Relaxed structures: Sr6Ru2ZnO12

Biaxial strain was applied to Sr6Ru2ZnO12 in the (001) plane. Positive strain is tensile. Indices refer to the conventional cell of the ordered crystal (C2/m). On the tetragonal axes of the simpler crystal in which Zn and Ru aren't told apart, (001) is of the type {001}. The atoms and the rest of the lattice relaxed, so that the only stress is the imposed one.

Sr6Ru2ZnO12 (C2/m), relaxed in PBEsol (VASP):
{"group": "C2/m", "cell": {"a": 16.431, "b": 5.474, "c": 6.883, "beta": 113.44}, "sites": [["O", "4e", 0.25, 0.25, 0], ["O", "4i", 0.0552, 0, 0.331], ["O", "4i", 0.1129, 0.5, 0.6801], ["O", "4i", 0.2206, 0.5, 0.3204], ["O", "8j", 0.0883, 0.261, 0.0019], ["Ru", "4i", 0.1704, 0.5, 0.9981], ["Sr", "4i", 0.0479, 0.5, 0.286], ["Sr", "4i", 0.1109, 0, 0.7074], ["Sr", "4i", 0.2074, 0, 0.2961], ["Zn", "2a", 0, 0, 0]]}

Sr6Ru2ZnO12 (C2/m), -2.4% biaxial strain in the (001) plane, relaxed in PBEsol (VASP):
{"group": "C2/m", "cell": {"a": 16.036, "b": 5.343, "c": 6.974, "beta": 112.56}, "sites": [["O", "4e", 0.25, 0.25, 0], ["O", "4i", 0.0566, 0, 0.3373], ["O", "4i", 0.1133, 0.5, 0.6838], ["O", "4i", 0.2199, 0.5, 0.3184], ["O", "8j", 0.0869, 0.2575, 0.003], ["Ru", "4i", 0.1695, 0.5, 0.9985], ["Sr", "4i", 0.0483, 0.5, 0.2892], ["Sr", "4i", 0.111, 0, 0.706], ["Sr", "4i", 0.2088, 0, 0.2993], ["Zn", "2a", 0, 0, 0]]}

Sr6Ru2ZnO12 (C2/m), -1.2% biaxial strain in the (001) plane, relaxed in PBEsol (VASP):
{"group": "C2/m", "cell": {"a": 16.233, "b": 5.408, "c": 6.927, "beta": 113.0}, "sites": [["O", "4e", 0.25, 0.25, 0], ["O", "4i", 0.0559, 0, 0.3342], ["O", "4i", 0.1131, 0.5, 0.6819], ["O", "4i", 0.2201, 0.5, 0.3194], ["O", "8j", 0.0876, 0.2592, 0.0023], ["Ru", "4i", 0.17, 0.5, 0.9983], ["Sr", "4i", 0.0481, 0.5, 0.2876], ["Sr", "4i", 0.1109, 0, 0.7067], ["Sr", "4i", 0.2081, 0, 0.2978], ["Zn", "2a", 0, 0, 0]]}

Sr6Ru2ZnO12 (C2/m), +1.2% biaxial strain in the (001) plane, relaxed in PBEsol (VASP):
{"group": "C2/m", "cell": {"a": 16.628, "b": 5.54, "c": 6.842, "beta": 113.87}, "sites": [["O", "4e", 0.25, 0.25, 0], ["O", "4i", 0.0545, 0, 0.328], ["O", "4i", 0.1129, 0.5, 0.6783], ["O", "4i", 0.2211, 0.5, 0.3213], ["O", "8j", 0.0892, 0.2629, 0.0015], ["Ru", "4i", 0.1709, 0.5, 0.998], ["Sr", "4i", 0.0476, 0.5, 0.2842], ["Sr", "4i", 0.1109, 0, 0.708], ["Sr", "4i", 0.2068, 0, 0.2943], ["Zn", "2a", 0, 0, 0]]}

Sr6Ru2ZnO12 (C2/m), +2.4% biaxial strain in the (001) plane, relaxed in PBEsol (VASP):
{"group": "C2/m", "cell": {"a": 16.732, "b": 5.605, "c": 6.805, "beta": 113.57}, "sites": [["O", "4f", 0.25, 0.25, 0.5], ["O", "4i", 0.0538, 0, 0.7824], ["O", "4i", 0.1131, 0.5, 0.5495], ["O", "4i", 0.2218, 0.5, 0.1213], ["O", "8j", 0.0901, 0.2648, 0.1791], ["Ru", "4i", 0.1715, 0.5, 0.3451], ["Sr", "4i", 0.0474, 0.5, 0.8123], ["Sr", "4i", 0.111, 0, 0.5133], ["Sr", "4i", 0.2063, 0, 0.1203], ["Zn", "2a", 0, 0, 0]]}

Sr6Ru2ZnO12 (C2/m), +2.4% biaxial strain in the (001) plane, other dimensions held, relaxed in PBEsol (VASP):
{"group": "C2/m", "cell": {"a": 16.825, "b": 5.605, "c": 6.91, "beta": 113.94}, "sites": [["O", "4e", 0.25, 0.25, 0], ["O", "4i", 0.0537, 0, 0.3254], ["O", "4i", 0.1132, 0.5, 0.6802], ["O", "4i", 0.2216, 0.5, 0.32], ["O", "8j", 0.0902, 0.2644, 0.0021], ["Ru", "4i", 0.1715, 0.5, 0.9982], ["Sr", "4i", 0.0473, 0.5, 0.2829], ["Sr", "4i", 0.1107, 0, 0.7084], ["Sr", "4i", 0.2062, 0, 0.2939], ["Zn", "2a", 0, 0, 0]]}
